Relaxed structures: NaNbS2

Biaxial strain was applied to NaNbS2 in the (10-10) plane. Positive strain is tensile. The atoms and the rest of the lattice relaxed, so that the only stress is the imposed one.

NaNbS2 (P63/mmc), relaxed in PW91 (GPAW):
{"group": "P6_3/mmc", "cell": {"a": 3.42, "c": 14.256}, "sites": [["Na", "2a", 0, 0, 0], ["Nb", "2b", 0, 0, 0.25], ["S", "4f", "1/3", "2/3", 0.6412]]}

NaNbS2 (P63/mmc), -1.2% biaxial strain in the (10-10) plane, relaxed in PBE (VASP):
{"group": "Cmcm", "cell": {"a": 3.378, "b": 5.961, "c": 14.092}, "sites": [["Na", "4a", 0, 0, 0], ["Nb", "4c", 0, 0.0016, 0.75], ["S", "8f", 0, 0.3306, 0.1401]]}

NaNbS2 (P63/mmc), -2.4% biaxial strain in the (10-10) plane, relaxed in PBE (VASP):
{"group": "Cmcm", "cell": {"a": 3.337, "b": 6.004, "c": 13.921}, "sites": [["Na", "4a", 0, 0, 0], ["Nb", "4c", 0, 0.0035, 0.75], ["S", "8f", 0, 0.3275, 0.1391]]}

NaNbS2 (P63/mmc), -3.6% biaxial strain in the (10-10) plane, relaxed in PBE (VASP):
{"group": "Cmcm", "cell": {"a": 3.296, "b": 6.05, "c": 13.75}, "sites": [["Na", "4a", 0, 0, 0], ["Nb", "4c", 0, 0.0054, 0.75], ["S", "8f", 0, 0.3244, 0.1381]]}

NaNbS2 (P63/mmc), -3.6% biaxial strain in the (10-10) plane, relaxed in PW91 (GPAW):
{"group": "Cmcm", "cell": {"a": 3.297, "b": 6.052, "c": 13.743}, "sites": [["Na", "4a", 0, 0, 0], ["Nb", "4c", 0, 0.0054, 0.75], ["S", "8f", 0, 0.3244, 0.1381]]}

NaNbS2 (P63/mmc), -3.6% biaxial strain in the (10-10) plane, relaxed in r2SCAN (GPAW):
{"group": "Cmcm", "cell": {"a": 3.291, "b": 6.042, "c": 13.652}, "sites": [["Na", "4a", 0, 0, 0], ["Nb", "4c", 0, 0.0055, 0.75], ["S", "8f", 0, 0.3245, 0.1374]]}

NaNbS2 (P63/mmc), -3.6% biaxial strain in the (10-10) plane, other dimensions held, relaxed in PBE (VASP):
{"group": "Cmcm", "cell": {"a": 3.296, "b": 5.922, "c": 13.75}, "sites": [["Na", "4a", 0, 0, 0], ["Nb", "4c", 0, 0.0035, 0.75], ["S", "8f", 0, 0.3274, 0.1375]]}
